Orthorhombic Al5Ge from first principles

The starting structure is a calculated one from the Alexandria database (agm001192516).

Method
We optimised the atoms and lattice with plane-wave r2SCAN in our DFT code, keeping the symmetry. For comparison we relaxed it with PBEsol (our DFT code).

Computing times, on virtual CPUs of a shared AMD EPYC server
Method | k-points | One run
r2SCAN (our DFT code) | 10×10×9 | 37 s on 1 CPU
PBEsol (our DFT code) | 10×10×9 | 29 s on 1 CPU
r2SCAN+D3(BJ) (VASP) | 10×10×9 | not given
HSE06 (our DFT code) | 8×8×7 | 36 s on 4 CPUs
One run is the wall time to compute the 6-atom cell from scratch, at fixed geometry with those k-points, plus any analysis of its bands, orbitals and charges, which differs between methods.

The plasma energy is the unscreened one, from the bands' slopes on the Fermi surface, which was sampled on a fine grid of its own, and not on the k-mesh. It is not the plasmon's energy, which is shifted by transitions between bands. Among metals that have been measured, Drude fits to optical data mostly come within 10% of such values for simple and noble metals. They are up to about 40% lower for transition metals and their compounds, and lower still for strongly correlated ones. The mean over directions is a root mean square. The resistivity is only the part that phonons cause in a perfect, ordered crystal, by the Boltzmann equation with harmonic phonons and no thermal expansion. In tests, half of 74 compounds measured 1.1 to 2 times r2SCAN's value, or 1.2 to 2.1 times PBEsol's, in part from their defects. A quarter measured more, carbides often several times as much, and a few about a third less than was computed. The mean over directions is the inverse of the mean conductivity, and is near a polycrystal's value. The k-mesh alone can make changes of about 3% in the density of states, so its trend here is hardly resolved.

Structure
The crystal is orthorhombic (Cmmm). Its primitive cell in extended XYZ format, in Å:
6
Lattice="2.0497 -6.0831 0 2.0497 6.0831 0 0 0 3.9134" pbc="T T T"
Al 0 0 0
Al 2.05 -2.052 0
Al 2.05 2.052 0
Al 2.05 -4.016 1.957
Al 2.05 4.016 1.957
Ge 2.05 0 1.957

Stability
At 0 K, r2SCAN finds no imaginary vibration in a supercell of 162 atoms. In r2SCAN it is unstable against its elements.

Properties
Formation energy (eV/atom): r2SCAN gives 0.103, PBEsol gives 0.043
Volume per atom (Å³): r2SCAN gives 16.26, PBEsol gives 16.49
Resistivity from phonons at 300 K (mean over directions), in μΩ cm: r2SCAN gives 5.98, PBEsol gives 6.40
Drude plasma energy (mean over directions), in eV: r2SCAN gives 11.03, PBEsol gives 11.05

It has no band gap in r2SCAN, and the states at the Fermi level are mainly Al p and Al s. It has none in HSE06 either.